Relaxed structures: MgCd5ZnTe7

One point defect at a time was put into MgCd5ZnTe7: Te vacancy (site 6 of 7); Te vacancy (site 7 of 7). The perfect cell has 42 atoms. Its lattice was held, and the atoms relaxed.

MgCd5ZnTe7 (R3m), relaxed in HSE06 (our DFT code):
{"group": "R3m", "cell": {"a": 4.588, "c": 78.789}, "sites": [["Cd", "3a", 0, 0, 0.0018], ["Cd", "3a", 0, 0, 0.1425], ["Cd", "3a", 0, 0, 0.2866], ["Cd", "3a", 0, 0, 0.4272], ["Cd", "3a", 0, 0, 0.5714], ["Mg", "3a", 0, 0, 0.8566], ["Te", "3a", 0, 0, 0.0379], ["Te", "3a", 0, 0, 0.1785], ["Te", "3a", 0, 0, 0.3226], ["Te", "3a", 0, 0, 0.4632], ["Te", "3a", 0, 0, 0.6074], ["Te", "3a", 0, 0, 0.7481], ["Te", "3a", 0, 0, 0.8921], ["Zn", "3a", 0, 0, 0.7143]]}

A neutral Te vacancy (site 6 of 7) in MgCd5ZnTe7 (R3m), 42-atom cell, relaxed in HSE06 (our DFT code):
41
Lattice="6.8824 -3.9736 0 -6.8824 -3.9736 0 2.2941 -1.3245 -26.2629" pbc="T T T"
Cd 4.55 -5.442 -26.204
Cd 9.039 -5.269 -26.205
Te 2.171 -4.052 -25.443
Te -2.383 -4.122 -25.102
Te 6.716 -3.987 -25.104
Cd 1.732 -4.305 -22.72
Cd -0.487 -7.501 -22.166
Cd -2.144 -4.633 -22.164
Te 2.287 -6.81 -21.607
Te -0.161 -2.572 -21.607
Cd -1.988 -6.452 -19.498
Cd 2.48 -6.503 -18.784
Cd 0.201 -2.557 -18.784
Te -4.26 -5.269 -18.013
Te 4.783 -5.037 -18.014
Te 0.114 -5.238 -17.898
Mg -4.41 -5.257 -15.172
Mg 4.719 -5.171 -15.173
Mg 0.095 -5.249 -15.085
Te 0.157 -7.91 -14.181
Te -2.179 -3.864 -14.185
Te 2.406 -3.915 -14.17
Cd 0.066 -7.928 -11.314
Cd -2.244 -3.934 -11.319
Cd 2.357 -3.945 -11.304
Te -2.234 -6.591 -10.28
Te 2.345 -6.597 -10.262
Te 0.052 -2.629 -10.271
Cd 2.283 -6.641 -7.398
Cd -0.017 -2.665 -7.411
Cd 4.574 -2.657 -7.413
Te -0.015 -5.315 -6.376
Te 4.573 -5.308 -6.378
Te 2.268 -1.349 -6.368
Zn -0.044 -5.348 -3.688
Zn 4.53 -5.318 -3.689
Zn 2.223 -1.374 -3.675
Te -2.364 -4.019 -2.924
Te 2.24 -4.033 -2.834
Te 6.811 -4.001 -2.835
Cd -2.489 -4.092 -0.094

A neutral Te vacancy (site 6 of 7) in MgCd5ZnTe7 (R3m), 42-atom cell, relaxed in PBEsol (our DFT code):
41
Lattice="6.8099 -3.9317 0 -6.8099 -3.9317 0 2.27 -1.3106 -25.9914" pbc="T T T"
Cd 4.513 -5.388 -25.923
Cd 8.948 -5.204 -25.924
Te 2.152 -4.007 -25.196
Te -2.353 -4.079 -24.817
Te 6.648 -3.942 -24.819
Cd 1.688 -4.275 -22.497
Cd -0.512 -7.398 -21.921
Cd -2.116 -4.623 -21.92
Te 2.26 -6.768 -21.404
Te -0.186 -2.534 -21.404
Cd -1.953 -6.377 -19.405
Cd 2.465 -6.429 -18.611
Cd 0.211 -2.525 -18.612
Te -4.179 -5.223 -17.878
Te 4.744 -4.95 -17.88
Te 0.101 -5.191 -17.754
Mg -4.361 -5.209 -15.042
Mg 4.664 -5.109 -15.043
Mg 0.082 -5.2 -14.945
Te 0.158 -7.836 -14.021
Te 2.372 -3.879 -14.009
Te -2.164 -3.815 -14.026
Cd 0.062 -7.847 -11.186
Cd -2.226 -3.892 -11.192
Cd 2.329 -3.906 -11.174
Te -2.212 -6.521 -10.159
Te 2.316 -6.529 -10.136
Te 0.048 -2.603 -10.148
Cd 2.261 -6.571 -7.302
Cd -0.016 -2.635 -7.32
Cd 4.527 -2.626 -7.322
Te -0.012 -5.257 -6.288
Te 4.528 -5.249 -6.29
Te 2.244 -1.335 -6.277
Zn -0.04 -5.287 -3.631
Zn 4.487 -5.261 -3.632
Zn 2.2 -1.359 -3.614
Te -2.335 -3.974 -2.891
Te 2.222 -3.99 -2.795
Te 6.742 -3.954 -2.796
Cd -2.464 -4.051 -0.087

A neutral Te vacancy (site 6 of 7) in MgCd5ZnTe7 (R3m), 42-atom cell, relaxed in r2SCAN (our DFT code):
41
Lattice="6.8721 -3.9676 0 -6.8721 -3.9676 0 2.2907 -1.3225 -26.2473" pbc="T T T"
Cd 4.553 -5.437 -26.189
Cd 9.028 -5.252 -26.19
Te 2.172 -4.044 -25.439
Te -2.376 -4.116 -25.074
Te 6.707 -3.978 -25.076
Cd 1.721 -4.304 -22.717
Cd -0.514 -7.468 -22.136
Cd -2.135 -4.661 -22.134
Te 2.28 -6.81 -21.603
Te -0.17 -2.567 -21.603
Cd -1.983 -6.441 -19.54
Cd 2.479 -6.492 -18.781
Cd 0.205 -2.552 -18.781
Te -4.241 -5.266 -18.014
Te 4.779 -5.017 -18.015
Te 0.106 -5.235 -17.898
Mg -4.401 -5.25 -15.17
Mg 4.712 -5.16 -15.171
Mg 0.094 -5.242 -15.083
Te 0.159 -7.899 -14.174
Te -2.176 -3.855 -14.178
Te 2.401 -3.91 -14.163
Cd 0.066 -7.917 -11.308
Cd -2.242 -3.927 -11.314
Cd 2.353 -3.94 -11.298
Te -2.23 -6.58 -10.267
Te 0.052 -2.625 -10.256
Te 2.341 -6.587 -10.245
Cd 2.279 -6.633 -7.382
Cd -0.019 -2.662 -7.399
Cd 4.566 -2.652 -7.401
Te -0.015 -5.307 -6.356
Te 4.566 -5.299 -6.358
Te 2.263 -1.348 -6.346
Zn -0.041 -5.339 -3.68
Zn 4.525 -5.308 -3.682
Zn 2.222 -1.37 -3.666
Te -2.358 -4.011 -2.927
Te 2.24 -4.027 -2.836
Te 6.803 -3.991 -2.836
Cd -2.488 -4.088 -0.097

A neutral Te vacancy (site 7 of 7) in MgCd5ZnTe7 (R3m), 42-atom cell, relaxed in HSE06 (our DFT code):
41
Lattice="6.8824 -3.9736 0 -6.8824 -3.9736 0 2.2941 -1.3245 -26.2629" pbc="T T T"
Cd 2.786 -8.826 -26.01
Cd 4.448 -5.946 -26.01
Te 6.896 -4.166 -25.413
Te 2.467 -3.889 -25.413
Cd 4.285 -7.772 -23.317
Cd -0.18 -7.83 -22.586
Cd 2.103 -3.877 -22.586
Te -2.481 -6.359 -21.83
Te -0.322 -2.62 -21.83
Te 2.185 -6.559 -21.717
Cd -2.427 -6.476 -18.962
Cd -0.194 -2.607 -18.962
Cd 2.206 -6.572 -18.864
Te -0.111 -5.234 -17.875
Te 4.472 -5.172 -17.887
Te 2.126 -1.287 -17.887
Mg 4.535 -5.251 -15.055
Mg 2.227 -1.302 -15.055
Mg -0.06 -5.264 -15.046
Te -0.049 -7.914 -14.079
Te -2.354 -3.939 -14.106
Te 2.241 -3.948 -14.079
Cd 0.016 -7.95 -11.214
Cd -2.286 -3.978 -11.241
Cd 2.305 -3.986 -11.214
Te -2.281 -6.627 -10.188
Te 2.32 -6.638 -10.168
Te 0.011 -2.658 -10.188
Cd 2.404 -6.686 -7.299
Cd 0.074 -2.683 -7.328
Cd 4.655 -2.696 -7.328
Te 0.094 -5.352 -6.343
Te 4.686 -5.327 -6.257
Te 2.368 -1.395 -6.257
Zn 0.194 -5.41 -3.681
Zn 4.705 -5.302 -3.553
Zn 2.356 -1.424 -3.553
Te -2.173 -4.044 -2.951
Te 0.167 -7.963 -2.687
Te 2.391 -4.11 -2.687
Cd -1.744 -4.291 -0.218

A neutral Te vacancy (site 7 of 7) in MgCd5ZnTe7 (R3m), 42-atom cell, relaxed in PBEsol (our DFT code):
41
Lattice="6.8099 -3.9317 0 -6.8099 -3.9317 0 2.27 -1.3106 -25.9914" pbc="T T T"
Cd 2.79 -8.7 -25.721
Cd 4.39 -5.93 -25.721
Te 6.829 -4.158 -25.167
Te 2.475 -3.835 -25.167
Cd 4.226 -7.682 -23.172
Cd -0.192 -7.736 -22.375
Cd 2.064 -3.829 -22.375
Te -2.47 -6.261 -21.651
Te -0.352 -2.594 -21.651
Te 2.167 -6.494 -21.532
Cd -2.41 -6.39 -18.814
Cd -0.211 -2.581 -18.814
Cd 2.183 -6.502 -18.708
Te -0.113 -5.177 -17.727
Te 4.418 -5.101 -17.742
Te 2.086 -1.276 -17.742
Mg -0.053 -5.212 -14.902
Mg 4.492 -5.195 -14.913
Mg 2.205 -1.293 -14.913
Te -0.044 -7.832 -13.907
Te -2.327 -3.899 -13.943
Te 2.221 -3.909 -13.907
Cd 0.021 -7.866 -11.071
Cd -2.262 -3.936 -11.108
Cd 2.282 -3.948 -11.071
Te -2.255 -6.556 -10.058
Te 0.01 -2.632 -10.058
Te 2.3 -6.57 -10.028
Cd 2.386 -6.62 -7.188
Cd 0.071 -2.655 -7.229
Cd 4.605 -2.665 -7.229
Te 0.094 -5.297 -6.25
Te 4.64 -5.266 -6.155
Te 2.341 -1.385 -6.155
Zn 0.186 -5.35 -3.617
Zn 4.662 -5.241 -3.482
Zn 2.33 -1.417 -3.482
Te -2.15 -4.001 -2.923
Te 0.168 -7.876 -2.632
Te 2.365 -4.071 -2.632
Cd -1.69 -4.267 -0.216

A neutral Te vacancy (site 7 of 7) in MgCd5ZnTe7 (R3m), 42-atom cell, relaxed in r2SCAN (our DFT code):
41
Lattice="6.8721 -3.9676 0 -6.8721 -3.9676 0 2.2907 -1.3225 -26.2473" pbc="T T T"
Cd 2.809 -8.791 -25.984
Cd 4.436 -5.973 -25.984
Te 6.89 -4.172 -25.407
Te 2.476 -3.881 -25.407
Cd 4.272 -7.757 -23.374
Cd -0.185 -7.816 -22.579
Cd 2.095 -3.868 -22.579
Te -2.481 -6.332 -21.837
Te -0.338 -2.62 -21.837
Te 2.19 -6.555 -21.721
Cd -2.423 -6.46 -18.971
Cd -0.198 -2.607 -18.971
Cd 2.209 -6.565 -18.87
Te -0.107 -5.228 -17.872
Te 4.467 -5.159 -17.884
Te 2.12 -1.289 -17.884
Mg -0.058 -5.257 -15.041
Mg 4.529 -5.242 -15.05
Mg 2.223 -1.301 -15.05
Te -0.048 -7.902 -14.066
Te -2.351 -3.933 -14.097
Te 2.238 -3.942 -14.066
Cd 0.017 -7.937 -11.201
Cd -2.284 -3.971 -11.232
Cd 2.301 -3.982 -11.201
Te -2.278 -6.616 -10.17
Te 0.009 -2.654 -10.17
Te 2.317 -6.628 -10.144
Cd 2.404 -6.678 -7.275
Cd 0.072 -2.68 -7.311
Cd 4.647 -2.69 -7.311
Te 0.094 -5.344 -6.318
Te 4.68 -5.315 -6.23
Te 2.362 -1.396 -6.23
Zn 0.192 -5.401 -3.667
Zn 4.692 -5.292 -3.539
Zn 2.348 -1.417 -3.539
Te -2.175 -4.035 -2.948
Te 0.164 -7.948 -2.68
Te 2.384 -4.103 -2.68
Cd -1.735 -4.289 -0.215

A neutral Te vacancy (site 7 of 7) in MgCd5ZnTe7 (R3m), 42-atom cell, relaxed in LDA (CP2K):
41
Lattice="6.77 -3.9087 0 -6.77 -3.9087 0 2.2567 -1.3029 -25.8538" pbc="T T T"
Cd 2.788 -8.636 -25.587
Cd 4.36 -5.914 -25.587
Te 6.787 -4.135 -25.043
Te 2.462 -3.81 -25.043
Cd 4.206 -7.64 -23.084
Cd -0.19 -7.692 -22.265
Cd 2.053 -3.807 -22.265
Te -2.454 -6.22 -21.549
Te -0.353 -2.582 -21.549
Te 2.166 -6.462 -21.436
Cd -2.401 -6.356 -18.726
Cd -0.209 -2.56 -18.726
Cd 2.181 -6.471 -18.628
Te -0.107 -5.15 -17.667
Te 4.393 -5.071 -17.653
Te 2.075 -1.269 -17.653
Mg -0.05 -5.183 -14.858
Mg 4.465 -5.18 -14.824
Mg 2.205 -1.277 -14.824
Te -2.299 -3.885 -13.851
Te -0.042 -7.783 -13.829
Te 2.206 -3.889 -13.829
Cd 0.022 -7.817 -11.005
Cd -2.245 -3.916 -11.026
Cd 2.267 -3.928 -11.005
Te 2.287 -6.532 -9.964
Te 0.014 -2.613 -9.996
Te 4.527 -2.614 -9.996
Cd 4.577 -2.65 -7.183
Cd 0.071 -2.639 -7.183
Cd 2.372 -6.581 -7.138
Te 0.092 -5.265 -6.204
Te 4.614 -5.234 -6.108
Te 2.327 -1.378 -6.108
Zn 0.18 -5.316 -3.587
Zn 4.631 -5.212 -3.452
Zn 2.316 -1.405 -3.452
Te -2.142 -3.975 -2.906
Te 0.165 -7.828 -2.616
Te 2.348 -4.046 -2.616
Cd -1.736 -4.209 -0.194
